Relaxed structures: In2GaAlO6

One point defect at a time was put into In2GaAlO6: Al vacancy; Ga vacancy; Ga-on-In antisite (site 1 of 2). The perfect cell has 40 atoms. Its lattice was held, and the atoms relaxed.

A neutral Ga vacancy in In2GaAlO6 (R3), 40-atom cell, spin-polarized, relaxed in PBEsol (VASP):
{"group": "R3", "cell": {"a": 10.419, "c": 13.59}, "sites": [["Al", "3a", 0, 0, 0.6479], ["Al", "9b", 0.0042, 0.5002, 0.6486], ["Ga", "9b", 0.0026, 0.4997, 0.1468], ["In", "3a", 0, 0, 0.3433], ["In", "3a", 0, 0, 0.8666], ["In", "9b", 0.0019, 0.5024, 0.3669], ["In", "9b", 0.0055, 0.5044, 0.8677], ["O", "9b", 0.0274, 0.8569, 0.5808], ["O", "9b", 0.0285, 0.3564, 0.5767], ["O", "9b", 0.0294, 0.6756, 0.0812], ["O", "9b", 0.0357, 0.198, 0.076], ["O", "9b", 0.1458, 0.6718, 0.5837], ["O", "9b", 0.1471, 0.4712, 0.0745], ["O", "9b", 0.1562, 0.023, 0.7439], ["O", "9b", 0.1779, 0.1487, 0.2519]]}

A neutral Ga-on-In antisite (site 1 of 2) in In2GaAlO6 (R3), 40-atom cell, relaxed in PBEsol (VASP):
{"group": "R3", "cell": {"a": 10.419, "c": 13.59}, "sites": [["Al", "3a", 0, 0, 0.6502], ["Al", "9b", 0.0043, 0.5014, 0.648], ["Ga", "3a", 0, 0, 0.1454], ["Ga", "3a", 0, 0, 0.859], ["Ga", "9b", 0.1685, 0.3376, 0.4797], ["In", "3a", 0, 0, 0.3649], ["In", "9b", 0.1667, 0.8332, 0.2006], ["In", "9b", 0.1669, 0.3347, 0.6985], ["O", "9b", 0.0284, 0.3565, 0.5811], ["O", "9b", 0.0289, 0.8569, 0.5812], ["O", "9b", 0.0311, 0.6774, 0.0762], ["O", "9b", 0.0327, 0.1787, 0.0788], ["O", "9b", 0.1439, 0.468, 0.0775], ["O", "9b", 0.1502, 0.0173, 0.7473], ["O", "9b", 0.1561, 0.6689, 0.578], ["O", "9b", 0.1661, 0.1388, 0.2465]]}
